Crystal record: Hf2Zr2CN3 (P-3m1)

The starting structure is that of HfN (P6_3/mmc), with 1/4 of the N replaced by C and 1/2 of the Hf replaced by Zr in one ordered arrangement.

How was it computed?
The geometry is from PBEsol (VASP, 520 eV cutoff) under symmetry constraints. Values from the machine-learned potential MACE-MPA-0 follow a separate relaxation.

Computing times, on virtual CPUs of a shared server
Method | k-points | One run
PBEsol (VASP) | 13×13×3 | 98 s on 1 CPU
MACE-MPA-0 | n/a | 1.1 s on 1 CPU
One run is the wall time to compute the 8-atom cell from scratch, at fixed geometry with those k-points, plus any analysis of its bands, orbitals and charges, which differs between methods.

The density of states is a broadened average over interpolated bands, and can be 20% or more from the value at the Fermi level itself. The formation energy's elemental references include diamond-cubic C.

Where are the atoms?
The crystal is trigonal (P-3m1). Its primitive cell in extended XYZ format, in Å:
8
Lattice="3.1663 0 0 -1.5831 2.7421 0 0 0 10.8772" pbc="T T T"
C 0 0 5.439
N 0 0 8.168
N 0 0 0
N 0 0 2.709
Zr 1.583 0.914 1.368
Zr 0 1.828 9.509
Hf 1.583 0.914 6.768
Hf 0 1.828 4.11

What does the calculation predict?
Property | Method and value
Formation energy (eV/atom) | PBEsol gives −1.657, MACE-MPA-0 gives −1.518
Volume per atom (Å³) | PBEsol gives 11.80, MACE-MPA-0 gives 12.26
Bulk modulus (GPa) | PBEsol gives 263, MACE-MPA-0 gives 248
Density of states at E_F (states/eV per atom) | PBEsol gives 0.27
Shear modulus (GPa) | PBEsol gives 163, MACE-MPA-0 gives 140
Debye temperature from elasticity (K) | PBEsol gives 573, MACE-MPA-0 gives 536
Highest phonon at Γ (cm⁻¹) | PBEsol gives 704, MACE-MPA-0 gives 614

It has no band gap in PBEsol, and the states at the Fermi level are mainly Zr d and Hf d.

What is known of its stability?
At 0 K, PBEsol finds no imaginary vibration at the zone centre.